Relaxed structures: CaFCl

One point defect at a time was put into strained CaFCl: F vacancy; Cl vacancy; Ca vacancy. The perfect cell has 24 atoms. Its lattice was held, and the atoms relaxed.

CaFCl (P4/nmm), under +1.2% of biaxial strain in the (001) plane, relaxed in r2SCAN+rVV10:
{"group": "P4/nmm", "origin": 2, "cell": {"a": 3.892, "c": 6.709}, "sites": [["Ca", "2c", 0.25, 0.25, 0.1951], ["Cl", "2c", 0.25, 0.25, 0.6446], ["F", "2a", 0.25, 0.75, 0]]}

A neutral F vacancy in CaFCl (P4/nmm), under +1.2% of biaxial strain in the (001) plane, 24-atom cell, spin-polarized, relaxed in PBEsol:
{"group": "I-4m2", "cell": {"a": 7.784, "c": 13.315}, "sites": [["Ca", "8i", 0, 0.2507, 0.5974], ["Ca", "8i", 0, 0.2524, 0.0994], ["Cl", "8i", 0, 0.2478, 0.8227], ["Cl", "8i", 0, 0.2487, 0.3215], ["F", "2b", 0, 0, 0.5], ["F", "4f", 0, 0.5, 0.5001], ["F", "8g", 0.2486, 0.2486, 0]]}

A neutral F vacancy in CaFCl (P4/nmm), under +1.2% of biaxial strain in the (001) plane, 24-atom cell, spin-polarized, relaxed in r2SCAN+rVV10:
{"group": "I-4m2", "cell": {"a": 7.784, "c": 13.418}, "sites": [["Ca", "8i", 0, 0.2504, 0.5972], ["Ca", "8i", 0, 0.252, 0.0986], ["Cl", "8i", 0, 0.2485, 0.8236], ["Cl", "8i", 0, 0.2489, 0.3223], ["F", "2b", 0, 0, 0.5], ["F", "4f", 0, 0.5, 0.5001], ["F", "8g", 0.2493, 0.2493, 0]]}

A neutral Cl vacancy in CaFCl (P4/nmm), under +1.2% of biaxial strain in the (001) plane, 24-atom cell, spin-polarized, relaxed in PBEsol:
{"group": "I4mm", "cell": {"a": 7.784, "c": 13.315}, "sites": [["Ca", "2a", 0, 0, 0.0975], ["Ca", "2a", 0, 0, 0.5971], ["Ca", "4b", 0, 0.5, 0.0976], ["Ca", "8c", 0.2499, 0.2499, 0.9015], ["Cl", "2a", 0, 0, 0.8195], ["Cl", "4b", 0, 0.5, 0.3215], ["Cl", "8c", 0.245, 0.245, 0.1805], ["F", "8d", 0, 0.2483, 0.4998], ["F", "8d", 0, 0.2507, 0.9997]]}

A neutral Cl vacancy in CaFCl (P4/nmm), under +1.2% of biaxial strain in the (001) plane, 24-atom cell, spin-polarized, relaxed in r2SCAN+rVV10:
{"group": "I4mm", "cell": {"a": 7.784, "c": 13.418}, "sites": [["Ca", "2a", 0, 0, 0.0962], ["Ca", "2a", 0, 0, 0.5977], ["Ca", "4b", 0, 0.5, 0.0974], ["Ca", "8c", 0.2493, 0.2493, 0.4017], ["Cl", "2a", 0, 0, 0.8206], ["Cl", "4b", 0, 0.5, 0.3226], ["Cl", "8c", 0.2451, 0.2451, 0.1796], ["F", "8d", 0, 0.2483, 0.5003], ["F", "8d", 0, 0.2509, 0.9995]]}

A neutral Ca vacancy in CaFCl (P4/nmm), under +1.2% of biaxial strain in the (001) plane, 24-atom cell, spin-polarized, relaxed in PBEsol:
{"group": "I4mm", "cell": {"a": 7.784, "c": 13.315}, "sites": [["Ca", "2a", 0, 0, 0.1523], ["Ca", "4b", 0, 0.5, 0.1554], ["Ca", "8c", 0.2472, 0.2472, 0.8405], ["Cl", "2a", 0, 0, 0.4292], ["Cl", "2a", 0, 0, 0.9303], ["Cl", "4b", 0, 0.5, 0.4383], ["Cl", "8c", 0.2406, 0.2406, 0.0646], ["F", "8d", 0, 0.2446, 0.2493], ["F", "8d", 0, 0.2718, 0.7578]]}

A neutral Ca vacancy in CaFCl (P4/nmm), under +1.2% of biaxial strain in the (001) plane, 24-atom cell, spin-polarized, relaxed in r2SCAN+rVV10:
{"group": "I4mm", "cell": {"a": 7.784, "c": 13.418}, "sites": [["Ca", "2a", 0, 0, 0.1533], ["Ca", "4b", 0, 0.5, 0.1546], ["Ca", "8c", 0.2463, 0.2463, 0.8402], ["Cl", "2a", 0, 0, 0.4283], ["Cl", "2a", 0, 0, 0.9325], ["Cl", "4b", 0, 0.5, 0.4345], ["Cl", "8c", 0.2439, 0.2439, 0.0675], ["F", "8d", 0, 0.2442, 0.2499], ["F", "8d", 0, 0.2696, 0.7563]]}
